Relaxed structures: Cd3HgZn2S6

In Cd3HgZn2S6, one Cd atom in 12 (site 1 of 3) was replaced by Al, Ga or In. All runs used one cell of 48 atoms, in which the atoms and the lattice relaxed.

Cd3HgZn2S6 (P3m1), relaxed in r2SCAN+D4:
{"group": "P3m1", "cell": {"a": 4.014, "c": 19.935}, "sites": [["Cd", "1a", 0, 0, 0.9987], ["Cd", "1b", "1/3", "2/3", 0.1732], ["Cd", "1b", "1/3", "2/3", 0.8241], ["Hg", "1a", 0, 0, 0.497], ["S", "1a", 0, 0, 0.3701], ["S", "1a", 0, 0, 0.8725], ["S", "1b", "1/3", "2/3", 0.047], ["S", "1b", "1/3", "2/3", 0.6974], ["S", "1c", "2/3", "1/3", 0.2209], ["S", "1c", "2/3", "1/3", 0.548], ["Zn", "1c", "2/3", "1/3", 0.3371], ["Zn", "1c", "2/3", "1/3", 0.6639]]}

Al substituting for Cd (site 1 of 3) in Cd3HgZn2S6 (P3m1), 1 in 12, relaxed in r2SCAN:
{"group": "P3m1", "cell": {"a": 8.038, "c": 20.019}, "sites": [["Al", "1a", 0, 0, 0.825], ["Cd", "1a", 0, 0, 0.178], ["Cd", "1b", "1/3", "2/3", 0.0043], ["Cd", "3d", 0.3307, 0.1654, 0.9994], ["Cd", "3d", 0.5017, 0.0034, 0.175], ["Cd", "3d", 0.5019, 0.0038, 0.828], ["Hg", "1b", "1/3", "2/3", 0.5113], ["Hg", "3d", 0.3295, 0.1647, 0.4996], ["S", "1a", 0, 0, 0.3038], ["S", "1a", 0, 0, 0.9388], ["S", "1b", "1/3", "2/3", 0.1287], ["S", "1b", "1/3", "2/3", 0.6404], ["S", "1c", "2/3", "1/3", 0.4522], ["S", "1c", "2/3", "1/3", 0.7776], ["S", "3d", 0.0025, 0.5012, 0.9529], ["S", "3d", 0.1537, 0.3074, 0.7843], ["S", "3d", 0.1703, 0.3405, 0.4524], ["S", "3d", 0.3297, 0.1648, 0.1249], ["S", "3d", 0.3326, 0.1663, 0.6298], ["S", "3d", 0.5004, 0.0009, 0.3015], ["Zn", "1c", "2/3", "1/3", 0.3365], ["Zn", "1c", "2/3", "1/3", 0.6605], ["Zn", "3d", 0.1625, 0.3251, 0.6635], ["Zn", "3d", 0.1679, 0.3357, 0.3362]]}

Al substituting for Cd (site 1 of 3) in Cd3HgZn2S6 (P3m1), 1 in 12, relaxed in PBEsol:
{"group": "P3m1", "cell": {"a": 7.988, "c": 19.805}, "sites": [["Al", "1a", 0, 0, 0.8251], ["Cd", "1a", 0, 0, 0.178], ["Cd", "1b", "1/3", "2/3", 0.0042], ["Cd", "3d", 0.3312, 0.1656, 0.9996], ["Cd", "3d", 0.5016, 0.0032, 0.175], ["Cd", "3d", 0.5019, 0.0039, 0.8282], ["Hg", "1b", "1/3", "2/3", 0.5092], ["Hg", "3d", 0.3305, 0.1652, 0.4998], ["S", "1a", 0, 0, 0.3042], ["S", "1a", 0, 0, 0.9404], ["S", "1b", "1/3", "2/3", 0.129], ["S", "1b", "1/3", "2/3", 0.6386], ["S", "1c", "2/3", "1/3", 0.4526], ["S", "1c", "2/3", "1/3", 0.7779], ["S", "3d", 0.0025, 0.5012, 0.9534], ["S", "3d", 0.1551, 0.3102, 0.7839], ["S", "3d", 0.1697, 0.3394, 0.4529], ["S", "3d", 0.3297, 0.1648, 0.1254], ["S", "3d", 0.3329, 0.1664, 0.6297], ["S", "3d", 0.5004, 0.0008, 0.3017], ["Zn", "1c", "2/3", "1/3", 0.3359], ["Zn", "1c", "2/3", "1/3", 0.6602], ["Zn", "3d", 0.1631, 0.3261, 0.6629], ["Zn", "3d", 0.1678, 0.3356, 0.3358]]}

Al substituting for Cd (site 1 of 3) in Cd3HgZn2S6 (P3m1), 1 in 12, relaxed in r2SCAN+D4:
{"group": "P3m1", "cell": {"a": 8.001, "c": 19.966}, "sites": [["Al", "1a", 0, 0, 0.8249], ["Cd", "1a", 0, 0, 0.1784], ["Cd", "1b", "1/3", "2/3", 0.0045], ["Cd", "3d", 0.3303, 0.1652, 0.9995], ["Cd", "3d", 0.5018, 0.0037, 0.1752], ["Cd", "3d", 0.5018, 0.0037, 0.828], ["Hg", "1b", "1/3", "2/3", 0.5119], ["Hg", "3d", 0.3291, 0.1646, 0.4999], ["S", "1a", 0, 0, 0.304], ["S", "1a", 0, 0, 0.9387], ["S", "1b", "1/3", "2/3", 0.1288], ["S", "1b", "1/3", "2/3", 0.6408], ["S", "1c", "2/3", "1/3", 0.4521], ["S", "1c", "2/3", "1/3", 0.7773], ["S", "3d", 0.0025, 0.5013, 0.9528], ["S", "3d", 0.1538, 0.3077, 0.784], ["S", "3d", 0.1705, 0.3411, 0.4522], ["S", "3d", 0.3294, 0.1647, 0.1248], ["S", "3d", 0.3326, 0.1663, 0.6298], ["S", "3d", 0.5005, 0.0009, 0.3015], ["Zn", "1c", "2/3", "1/3", 0.3365], ["Zn", "1c", "2/3", "1/3", 0.6603], ["Zn", "3d", 0.1626, 0.3252, 0.6635], ["Zn", "3d", 0.1679, 0.3358, 0.3362]]}

Ga substituting for Cd (site 1 of 3) in Cd3HgZn2S6 (P3m1), 1 in 12, relaxed in r2SCAN:
{"group": "P3m1", "cell": {"a": 8.051, "c": 19.988}, "sites": [["Cd", "1a", 0, 0, 0.1776], ["Cd", "1b", "1/3", "2/3", 0.0032], ["Cd", "3d", 0.3301, 0.1651, 0.9998], ["Cd", "3d", 0.5009, 0.0018, 0.8277], ["Cd", "3d", 0.5012, 0.0024, 0.1751], ["Ga", "1a", 0, 0, 0.8243], ["Hg", "1b", "1/3", "2/3", 0.5084], ["Hg", "3d", 0.331, 0.1655, 0.5004], ["S", "1a", 0, 0, 0.3038], ["S", "1a", 0, 0, 0.9413], ["S", "1b", "1/3", "2/3", 0.1283], ["S", "1b", "1/3", "2/3", 0.6372], ["S", "1c", "2/3", "1/3", 0.4523], ["S", "1c", "2/3", "1/3", 0.7787], ["S", "3d", 0.0015, 0.5007, 0.9531], ["S", "3d", 0.157, 0.3139, 0.7831], ["S", "3d", 0.1691, 0.3383, 0.4526], ["S", "3d", 0.3305, 0.1652, 0.1256], ["S", "3d", 0.333, 0.1665, 0.6301], ["S", "3d", 0.5003, 0.0005, 0.3019], ["Zn", "1c", "2/3", "1/3", 0.3362], ["Zn", "1c", "2/3", "1/3", 0.6617], ["Zn", "3d", 0.1637, 0.3274, 0.6633], ["Zn", "3d", 0.1676, 0.3352, 0.3362]]}

Ga substituting for Cd (site 1 of 3) in Cd3HgZn2S6 (P3m1), 1 in 12, relaxed in PBEsol:
{"group": "P3m1", "cell": {"a": 7.991, "c": 19.803}, "sites": [["Cd", "1a", 0, 0, 0.1773], ["Cd", "1b", "1/3", "2/3", 0.0031], ["Cd", "3d", 0.3305, 0.1653, 0.9999], ["Cd", "3d", 0.5009, 0.0019, 0.8279], ["Cd", "3d", 0.5011, 0.0022, 0.1751], ["Ga", "1a", 0, 0, 0.8247], ["Hg", "1b", "1/3", "2/3", 0.5076], ["Hg", "3d", 0.3313, 0.1657, 0.5006], ["S", "1a", 0, 0, 0.3037], ["S", "1a", 0, 0, 0.9429], ["S", "1b", "1/3", "2/3", 0.1283], ["S", "1b", "1/3", "2/3", 0.636], ["S", "1c", "2/3", "1/3", 0.4525], ["S", "1c", "2/3", "1/3", 0.779], ["S", "3d", 0.0014, 0.5007, 0.9534], ["S", "3d", 0.1582, 0.3164, 0.783], ["S", "3d", 0.1689, 0.3377, 0.4528], ["S", "3d", 0.3307, 0.1653, 0.1259], ["S", "3d", 0.3331, 0.1665, 0.6299], ["S", "3d", 0.5002, 0.0005, 0.3019], ["Zn", "1c", "2/3", "1/3", 0.3358], ["Zn", "1c", "2/3", "1/3", 0.6615], ["Zn", "3d", 0.1641, 0.3281, 0.6631], ["Zn", "3d", 0.1675, 0.335, 0.3358]]}

Ga substituting for Cd (site 1 of 3) in Cd3HgZn2S6 (P3m1), 1 in 12, relaxed in r2SCAN+D4:
{"group": "P3m1", "cell": {"a": 8.015, "c": 19.927}, "sites": [["Cd", "1a", 0, 0, 0.1779], ["Cd", "1b", "1/3", "2/3", 0.0034], ["Cd", "3d", 0.3298, 0.1649, 0.9998], ["Cd", "3d", 0.5009, 0.0017, 0.8277], ["Cd", "3d", 0.5013, 0.0026, 0.1753], ["Ga", "1a", 0, 0, 0.8242], ["Hg", "1b", "1/3", "2/3", 0.5095], ["Hg", "3d", 0.3305, 0.1652, 0.5005], ["S", "1a", 0, 0, 0.304], ["S", "1a", 0, 0, 0.9411], ["S", "1b", "1/3", "2/3", 0.1283], ["S", "1b", "1/3", "2/3", 0.6377], ["S", "1c", "2/3", "1/3", 0.4523], ["S", "1c", "2/3", "1/3", 0.7785], ["S", "3d", 0.0015, 0.5007, 0.953], ["S", "3d", 0.157, 0.314, 0.783], ["S", "3d", 0.1695, 0.3391, 0.4525], ["S", "3d", 0.3302, 0.1651, 0.1255], ["S", "3d", 0.333, 0.1665, 0.63], ["S", "3d", 0.5003, 0.0006, 0.3019], ["Zn", "1c", "2/3", "1/3", 0.3362], ["Zn", "1c", "2/3", "1/3", 0.6615], ["Zn", "3d", 0.1635, 0.3271, 0.6633], ["Zn", "3d", 0.1677, 0.3354, 0.3361]]}

In substituting for Cd (site 1 of 3) in Cd3HgZn2S6 (P3m1), 1 in 12, relaxed in r2SCAN:
{"group": "P3m1", "cell": {"a": 8.072, "c": 20.09}, "sites": [["Cd", "1a", 0, 0, 0.1767], ["Cd", "1b", "1/3", "2/3", 0.003], ["Cd", "3d", 0.3356, 0.1678, 0.0029], ["Cd", "3d", 0.5, 0.0001, 0.1767], ["Cd", "3d", 0.5017, 0.0034, 0.8284], ["Hg", "1b", "1/3", "2/3", 0.5018], ["Hg", "3d", 0.3332, 0.1666, 0.5011], ["In", "1a", 0, 0, 0.8264], ["S", "1a", 0, 0, 0.3028], ["S", "1a", 0, 0, 0.9526], ["S", "1b", "1/3", "2/3", 0.1281], ["S", "1b", "1/3", "2/3", 0.6303], ["S", "1c", "2/3", "1/3", 0.4519], ["S", "1c", "2/3", "1/3", 0.7786], ["S", "3d", 0, 0.5, 0.3028], ["S", "3d", 0.0006, 0.5003, 0.9535], ["S", "3d", 0.1667, 0.3334, 0.7788], ["S", "3d", 0.1669, 0.3337, 0.4519], ["S", "3d", 0.3332, 0.1666, 0.1281], ["S", "3d", 0.3333, 0.1667, 0.6295], ["Zn", "1c", "2/3", "1/3", 0.3362], ["Zn", "1c", "2/3", "1/3", 0.6617], ["Zn", "3d", 0.1663, 0.3325, 0.6603], ["Zn", "3d", 0.1667, 0.3334, 0.3362]]}

In substituting for Cd (site 1 of 3) in Cd3HgZn2S6 (P3m1), 1 in 12, relaxed in PBEsol:
{"group": "P3m1", "cell": {"a": 8.014, "c": 19.893}, "sites": [["Cd", "1a", 0, 0, 0.1766], ["Cd", "1b", "1/3", "2/3", 0.003], ["Cd", "3d", 0.3358, 0.1679, 0.0029], ["Cd", "3d", 0.5, 0, 0.1766], ["Cd", "3d", 0.5017, 0.0035, 0.8286], ["Hg", "1b", "1/3", "2/3", 0.5018], ["Hg", "3d", 0.3331, 0.1666, 0.5009], ["In", "1a", 0, 0, 0.8265], ["S", "1a", 0, 0, 0.3028], ["S", "1a", 0, 0, 0.9534], ["S", "1b", "1/3", "2/3", 0.1282], ["S", "1b", "1/3", "2/3", 0.6298], ["S", "1c", "2/3", "1/3", 0.4522], ["S", "1c", "2/3", "1/3", 0.7789], ["S", "3d", 0, 0.5, 0.3028], ["S", "3d", 0.0006, 0.5003, 0.9538], ["S", "3d", 0.1669, 0.3338, 0.4521], ["S", "3d", 0.1676, 0.3352, 0.7789], ["S", "3d", 0.3332, 0.1666, 0.1282], ["S", "3d", 0.3335, 0.1667, 0.6293], ["Zn", "1c", "2/3", "1/3", 0.3358], ["Zn", "1c", "2/3", "1/3", 0.6615], ["Zn", "3d", 0.1662, 0.3325, 0.66], ["Zn", "3d", 0.1667, 0.3334, 0.3358]]}

In substituting for Cd (site 1 of 3) in Cd3HgZn2S6 (P3m1), 1 in 12, relaxed in r2SCAN+D4:
{"group": "P3m1", "cell": {"a": 8.035, "c": 20.037}, "sites": [["Cd", "1a", 0, 0, 0.1769], ["Cd", "1b", "1/3", "2/3", 0.0032], ["Cd", "3d", 0.3356, 0.1678, 0.0031], ["Cd", "3d", 0.5001, 0.0001, 0.1769], ["Cd", "3d", 0.5017, 0.0033, 0.8284], ["Hg", "1b", "1/3", "2/3", 0.5025], ["Hg", "3d", 0.333, 0.1665, 0.5013], ["In", "1a", 0, 0, 0.8265], ["S", "1a", 0, 0, 0.3028], ["S", "1a", 0, 0, 0.9527], ["S", "1b", "1/3", "2/3", 0.1281], ["S", "1b", "1/3", "2/3", 0.6304], ["S", "1c", "2/3", "1/3", 0.4517], ["S", "1c", "2/3", "1/3", 0.7783], ["S", "3d", 0, 0.5, 0.3028], ["S", "3d", 0.0006, 0.5003, 0.9534], ["S", "3d", 0.1668, 0.3335, 0.7785], ["S", "3d", 0.167, 0.3339, 0.4517], ["S", "3d", 0.3332, 0.1666, 0.1281], ["S", "3d", 0.3334, 0.1667, 0.6294], ["Zn", "1c", "2/3", "1/3", 0.3361], ["Zn", "1c", "2/3", "1/3", 0.6615], ["Zn", "3d", 0.1662, 0.3324, 0.6601], ["Zn", "3d", 0.1667, 0.3334, 0.3361]]}
